Hexagonal Sc5GaN6 from first principles

This crystal was derived from In5GaN6 (P3m1; itself made from InN by substitution) by replacing In by Sc.

The DFT code relaxed the cell in PBEsol, with the DFT code's soft PAW datasets, plane waves to 420 eV, Gaussian smearing of 0.02 eV. That geometry also served for the hybrid HSE06. A copy was also relaxed with the machine-learned potential MACE-MPA-0+D3(BJ).

Computing times, on virtual CPUs of a shared Intel Xeon (Granite Rapids) server
Method | k-points | One run
PBEsol | 9×9×2 | 51 s on 1 CPU
r2SCAN | 9×9×2 | 29 s on 1 CPU
HSE06 | 5×5×1 | 67 s on 1 CPU
MACE-MPA-0+D3(BJ) | n/a | under 1 s on 1 CPU
One run is the wall time to compute the 12-atom cell from scratch, at fixed geometry with those k-points, plus any analysis of its bands, orbitals and charges, which differs between methods.

The cell's proportions changed by 34% as it relaxed. The HSE06 k-mesh misses a band edge, which was reached by a step of 0.25 eV along the PBEsol bands.

data_Sc5GaN6
_symmetry_space_group_name_H-M 'P-6m2'
_symmetry_Int_Tables_number 187
_cell_length_a 3.652
_cell_length_b 3.652
_cell_length_c 13.296
_cell_angle_alpha 90
_cell_angle_beta 90
_cell_angle_gamma 120
loop_
_atom_site_label
_atom_site_fract_x
_atom_site_fract_y
_atom_site_fract_z
N1 0 0 0.1644
N2 0.6667 0.3333 0.3319
N3 0.6667 0.3333 0
N4 0 0 0.5
Ga1 0 0 0
Sc1 0 0 0.3316
Sc2 0.6667 0.3333 0.5
Sc3 0.6667 0.3333 0.1623

Property | PBEsol | HSE06 | MACE-MPA-0+D3(BJ)
Band gap (eV) | 0.93 | 2.13 | n/a
Formation energy (eV/atom) | −1.632 | n/a | −1.694
Volume per atom (Å³) | 12.80 | n/a | 12.78
Mean static permittivity | 31.0 | n/a | n/a
Bulk modulus (GPa) | 171 | n/a | 164

In PBEsol the gap is indirect; the valence edge is mainly N p; the conduction edge is mainly Sc d.

At 0 K, PBEsol finds no imaginary vibration at the zone centre.